Relaxed structures: Rb3ScCl6

In Rb3ScCl6, every Rb atom was replaced by K or Cs. Each began in the structure of Rb3ScCl6, and the atoms and the lattice relaxed within its symmetry.

Rb3ScCl6 (Fm-3m), unstable to distortion according to a learned potential, relaxed in r2SCAN (VASP):
{"group": "Fm-3m", "cell": {"a": 11.067}, "sites": [["Cl", "24e", 0, 0, 0.2243], ["Rb", "4b", 0, 0, 0.5], ["Rb", "8c", 0.25, 0.25, 0.25], ["Sc", "4a", 0, 0, 0]]}

Rb3ScCl6 (Fm-3m), unstable to distortion according to a learned potential, relaxed in PBEsol (Quantum ESPRESSO):
{"group": "Fm-3m", "cell": {"a": 10.977}, "sites": [["Cl", "24e", 0, 0, 0.2243], ["Rb", "4b", 0, 0, 0.5], ["Rb", "8c", 0.25, 0.25, 0.25], ["Sc", "4a", 0, 0, 0]]}

Rb3ScCl6 (Fm-3m), unstable to distortion according to a learned potential, relaxed in AM05 (ABINIT):
{"group": "Fm-3m", "cell": {"a": 11.153}, "sites": [["Cl", "24e", 0, 0, 0.2221], ["Rb", "4b", 0, 0, 0.5], ["Rb", "8c", 0.25, 0.25, 0.25], ["Sc", "4a", 0, 0, 0]]}

Rb3ScCl6 (Fm-3m), unstable to distortion according to a learned potential, relaxed in SCAN (VASP):
{"group": "Fm-3m", "cell": {"a": 11.03}, "sites": [["Cl", "24e", 0, 0, 0.2244], ["Rb", "4b", 0, 0, 0.5], ["Rb", "8c", 0.25, 0.25, 0.25], ["Sc", "4a", 0, 0, 0]]}

Rb3ScCl6 (Fm-3m), unstable to distortion according to a learned potential, relaxed in BLYP (SIESTA):
{"group": "Fm-3m", "cell": {"a": 11.218}, "sites": [["Cl", "24e", 0, 0, 0.2238], ["Rb", "4b", 0, 0, 0.5], ["Rb", "8c", 0.25, 0.25, 0.25], ["Sc", "4a", 0, 0, 0]]}

K3ScCl6 (Fm-3m), unstable to distortion according to a learned potential, relaxed in r2SCAN (VASP):
{"group": "Fm-3m", "cell": {"a": 10.778}, "sites": [["Cl", "24e", 0, 0, 0.2298], ["K", "4b", 0, 0, 0.5], ["K", "8c", 0.25, 0.25, 0.25], ["Sc", "4a", 0, 0, 0]]}

K3ScCl6 (Fm-3m), unstable to distortion according to a learned potential, relaxed in PBEsol (Quantum ESPRESSO):
{"group": "Fm-3m", "cell": {"a": 10.684}, "sites": [["Cl", "24e", 0, 0, 0.2298], ["K", "4b", 0, 0, 0.5], ["K", "8c", 0.25, 0.25, 0.25], ["Sc", "4a", 0, 0, 0]]}

K3ScCl6 (Fm-3m), unstable to distortion according to a learned potential, relaxed in AM05 (ABINIT):
{"group": "Fm-3m", "cell": {"a": 10.879}, "sites": [["Cl", "24e", 0, 0, 0.2271], ["K", "4b", 0, 0, 0.5], ["K", "8c", 0.25, 0.25, 0.25], ["Sc", "4a", 0, 0, 0]]}

K3ScCl6 (Fm-3m), unstable to distortion according to a learned potential, relaxed in SCAN (VASP):
{"group": "Fm-3m", "cell": {"a": 10.748}, "sites": [["Cl", "24e", 0, 0, 0.2297], ["K", "4b", 0, 0, 0.5], ["K", "8c", 0.25, 0.25, 0.25], ["Sc", "4a", 0, 0, 0]]}

K3ScCl6 (Fm-3m), unstable to distortion according to a learned potential, relaxed in BLYP (SIESTA):
{"group": "Fm-3m", "cell": {"a": 10.936}, "sites": [["Cl", "24e", 0, 0, 0.2292], ["K", "4b", 0, 0, 0.5], ["K", "8c", 0.25, 0.25, 0.25], ["Sc", "4a", 0, 0, 0]]}

Cs3ScCl6 (Fm-3m), unstable to distortion according to a learned potential, relaxed in r2SCAN (VASP):
{"group": "Fm-3m", "cell": {"a": 11.433}, "sites": [["Cl", "24e", 0, 0, 0.2176], ["Cs", "4b", 0, 0, 0.5], ["Cs", "8c", 0.25, 0.25, 0.25], ["Sc", "4a", 0, 0, 0]]}

Cs3ScCl6 (Fm-3m), unstable to distortion according to a learned potential, relaxed in PBEsol (Quantum ESPRESSO):
{"group": "Fm-3m", "cell": {"a": 11.294}, "sites": [["Cl", "24e", 0, 0, 0.2183], ["Cs", "4b", 0, 0, 0.5], ["Cs", "8c", 0.25, 0.25, 0.25], ["Sc", "4a", 0, 0, 0]]}

Cs3ScCl6 (Fm-3m), unstable to distortion according to a learned potential, relaxed in AM05 (ABINIT):
{"group": "Fm-3m", "cell": {"a": 11.486}, "sites": [["Cl", "24e", 0, 0, 0.2163], ["Cs", "4b", 0, 0, 0.5], ["Cs", "8c", 0.25, 0.25, 0.25], ["Sc", "4a", 0, 0, 0]]}

Cs3ScCl6 (Fm-3m), unstable to distortion according to a learned potential, relaxed in SCAN (VASP):
{"group": "Fm-3m", "cell": {"a": 11.398}, "sites": [["Cl", "24e", 0, 0, 0.2175], ["Cs", "4b", 0, 0, 0.5], ["Cs", "8c", 0.25, 0.25, 0.25], ["Sc", "4a", 0, 0, 0]]}

Cs3ScCl6 (Fm-3m), unstable to distortion according to a learned potential, relaxed in BLYP (SIESTA):
{"group": "Fm-3m", "cell": {"a": 11.555}, "sites": [["Cl", "24e", 0, 0, 0.2178], ["Cs", "4b", 0, 0, 0.5], ["Cs", "8c", 0.25, 0.25, 0.25], ["Sc", "4a", 0, 0, 0]]}

Cs3ScCl6 (Fm-3m), held on the lattice of Rb3ScCl6, relaxed in r2SCAN (VASP):
{"group": "Fm-3m", "cell": {"a": 11.067}, "sites": [["Cl", "24e", 0, 0, 0.2212], ["Cs", "4b", 0, 0, 0.5], ["Cs", "8c", 0.25, 0.25, 0.25], ["Sc", "4a", 0, 0, 0]]}

Cs3ScCl6 (Fm-3m), held on the lattice of Rb3ScCl6, relaxed in PBEsol (Quantum ESPRESSO):
{"group": "Fm-3m", "cell": {"a": 10.977}, "sites": [["Cl", "24e", 0, 0, 0.2215], ["Cs", "4b", 0, 0, 0.5], ["Cs", "8c", 0.25, 0.25, 0.25], ["Sc", "4a", 0, 0, 0]]}

Cs3ScCl6 (Fm-3m), held on the lattice of Rb3ScCl6, relaxed in AM05 (ABINIT):
{"group": "Fm-3m", "cell": {"a": 11.156}, "sites": [["Cl", "24e", 0, 0, 0.2196], ["Cs", "4b", 0, 0, 0.5], ["Cs", "8c", 0.25, 0.25, 0.25], ["Sc", "4a", 0, 0, 0]]}

Cs3ScCl6 (Fm-3m), held on the lattice of Rb3ScCl6, relaxed in SCAN (VASP):
{"group": "Fm-3m", "cell": {"a": 11.03}, "sites": [["Cl", "24e", 0, 0, 0.2212], ["Cs", "4b", 0, 0, 0.5], ["Cs", "8c", 0.25, 0.25, 0.25], ["Sc", "4a", 0, 0, 0]]}

Cs3ScCl6 (Fm-3m), held on the lattice of Rb3ScCl6, relaxed in BLYP (SIESTA):
{"group": "Fm-3m", "cell": {"a": 11.217}, "sites": [["Cl", "24e", 0, 0, 0.221], ["Cs", "4b", 0, 0, 0.5], ["Cs", "8c", 0.25, 0.25, 0.25], ["Sc", "4a", 0, 0, 0]]}
